Relaxed structures: MgAgBi

In MgAgBi, a fraction x of the Bi atoms was replaced by Sb. Every composition used one cell of 12 atoms with 4 of these sites, and the atoms and the lattice relaxed.

MgAgBi (P4/nmm), relaxed in PBEsol:
{"group": "P4/nmm", "origin": 2, "cell": {"a": 4.508, "c": 6.821}, "sites": [["Ag", "2a", 0.25, 0.75, 0], ["Bi", "2c", 0.25, 0.25, 0.2917], ["Mg", "2c", 0.25, 0.25, 0.7337]]}

MgAgBi (P4/nmm), relaxed in r2SCAN+D3(BJ):
{"group": "P4/nmm", "origin": 2, "cell": {"a": 4.473, "c": 6.891}, "sites": [["Ag", "2a", 0.25, 0.75, 0], ["Bi", "2c", 0.25, 0.25, 0.2921], ["Mg", "2c", 0.25, 0.25, 0.7252]]}

Mg4Ag4Bi3Sb (I4mm), relaxed in r2SCAN:
{"group": "I4mm", "cell": {"a": 6.353, "c": 13.823}, "sites": [["Ag", "8c", 0.2479, 0.2479, 0.7484], ["Bi", "2a", 0, 0, 0.6022], ["Bi", "4b", 0, 0.5, 0.394], ["Mg", "2a", 0, 0, 0.3853], ["Mg", "2a", 0, 0, 0.8987], ["Mg", "4b", 0, 0.5, 0.1101], ["Sb", "2a", 0, 0, 0.1123]]}

Mg2Ag2BiSb (Imma), unstable to distortion according to a learned potential, relaxed in PBEsol:
{"group": "Imma", "cell": {"a": 6.29, "b": 6.297, "c": 13.565}, "sites": [["Ag", "8f", 0.2442, 0, 0.5], ["Bi", "4e", 0, 0.25, 0.3515], ["Mg", "4e", 0, 0.25, 0.1334], ["Mg", "4e", 0, 0.25, 0.6473], ["Sb", "4e", 0, 0.25, 0.8629]]}

Mg2Ag2BiSb (Imma), unstable to distortion according to a learned potential, relaxed in r2SCAN+D3(BJ):
{"group": "Imma", "cell": {"a": 6.237, "b": 6.248, "c": 13.733}, "sites": [["Ag", "8f", 0.2473, 0, 0], ["Bi", "4e", 0, 0.25, 0.1474], ["Mg", "4e", 0, 0.25, 0.361], ["Mg", "4e", 0, 0.25, 0.8494], ["Sb", "4e", 0, 0.25, 0.6385]]}

Mg4Ag4BiSb3 (I4mm), relaxed in PBEsol:
{"group": "I4mm", "cell": {"a": 6.251, "c": 13.541}, "sites": [["Ag", "8c", 0.2481, 0.2481, 0.2484], ["Bi", "2a", 0, 0, 0.3968], ["Mg", "2a", 0, 0, 0.1006], ["Mg", "2a", 0, 0, 0.6128], ["Mg", "4b", 0, 0.5, 0.3952], ["Sb", "2a", 0, 0, 0.8868], ["Sb", "4b", 0, 0.5, 0.1095]]}

MgAgSb (P4/nmm), relaxed in r2SCAN:
{"group": "P4/nmm", "origin": 2, "cell": {"a": 4.394, "c": 6.898}, "sites": [["Ag", "2a", 0.25, 0.75, 0], ["Mg", "2c", 0.25, 0.25, 0.6957], ["Sb", "2c", 0.25, 0.25, 0.2784]]}

MgAgSb (P4/nmm), relaxed in PBEsol:
{"group": "P4/nmm", "origin": 2, "cell": {"a": 4.389, "c": 6.758}, "sites": [["Ag", "2a", 0.25, 0.75, 0], ["Mg", "2c", 0.25, 0.25, 0.7046], ["Sb", "2c", 0.25, 0.25, 0.2794]]}

MgAgSb (P4/nmm), relaxed in r2SCAN+D3(BJ):
{"group": "P4/nmm", "origin": 2, "cell": {"a": 4.35, "c": 6.861}, "sites": [["Ag", "2a", 0.25, 0.75, 0], ["Mg", "2c", 0.25, 0.25, 0.696], ["Sb", "2c", 0.25, 0.25, 0.2802]]}
